Computed properties of Mo4CuGeC2 (P-6m2)

Mo4CuGeC2 was built from Cr4AuGeC2 (P-6m2) by replacing Cr by Mo, then replacing Au by Cu.

Structure relaxed by r2SCAN in our DFT code. Relaxed separately: the hybrid HSE06 (our DFT code) and PBEsol (our DFT code).

Computing times, on virtual CPUs of a shared AMD EPYC server
Method | k-points | One run
r2SCAN (our DFT code) | 15×15×3 | 74 s on 1 CPU
PBEsol (our DFT code) | 15×15×3 | 50 s on 1 CPU
r2SCAN+SOC (our DFT code) | 15×15×3 | 2.4 min on 1 CPU
MS-B86bl (VASP) | 15×15×3 | not given
HSE06 (our DFT code) | 12×12×3 | 2 min on 6 CPUs
HSE12s (our DFT code) | 12×12×3 | 2.4 min on 6 CPUs
RPA@r2SCAN (VASP) | n/a | not given
One run is the wall time to compute the 8-atom cell from scratch, at fixed geometry with those k-points, plus any analysis of its bands, orbitals and charges, which differs between methods. The RPA's time for a cell covers about twenty starts of its program, on the primitive cell and several k-meshes, which count as one run.

The formation energy's elemental references include diamond-cubic C. HSE06 tends to make a metal's bands too wide and its moments too large, so a GGA is often nearer to measurement. The density of states is a broadened average over interpolated bands, and can be 20% or more from the value at the Fermi level itself.

The crystal is hexagonal (P-6m2). Its primitive cell in JSON:
{"lattice_angstrom": [[3.1088, 0.0, 0.0], [-1.5544, 2.6923, 0.0], [0.0, 0.0, 12.4479]], "species": ["C", "C", "Mo", "Mo", "Mo", "Mo", "Ge", "Cu"], "fractional": [[0.6667, 0.3333, 0.2478], [0.6667, 0.3333, 0.7522], [0.0, 0.0, 0.3424], [0.0, 0.0, 0.6576], [0.3333, 0.6667, 0.162], [0.3333, 0.6667, 0.838], [0.3333, 0.6667, 0.5], [0.0, 0.0, 0.0]]}

At 0 K, PBEsol finds no imaginary vibration at the zone centre, though the machine-learned potential MACE-MPA-0 finds a vibration that is very soft or unstable. In r2SCAN it is unstable against its elements. The RPA's numerical error is about 5 meV per atom in a crystal with a clear gap and 15 in one without, or at times three times that, so it doesn't resolve smaller differences. In RPA@r2SCAN (VASP), at the r2SCAN geometry, this crystal's formation energy from the elements is 0.031 eV/atom.

Property | r2SCAN | HSE06 | PBEsol
Formation energy (eV/atom) | 0.032 | 0.047 | −0.022
Volume per atom (Å³) | 13.02 | 12.87 | 12.80
Bulk modulus (GPa) | 217 | 220 | 224
Density of states at E_F (states/eV per atom) | 0.56 | 0.40 | 0.59
Shear modulus (GPa) | 87 | 95 | 90
Debye temperature from elasticity (K) | 450 | 467 | 456

It has no band gap in r2SCAN, and the states at the Fermi level are mainly Mo d. It has none in HSE06 or HSE12s either.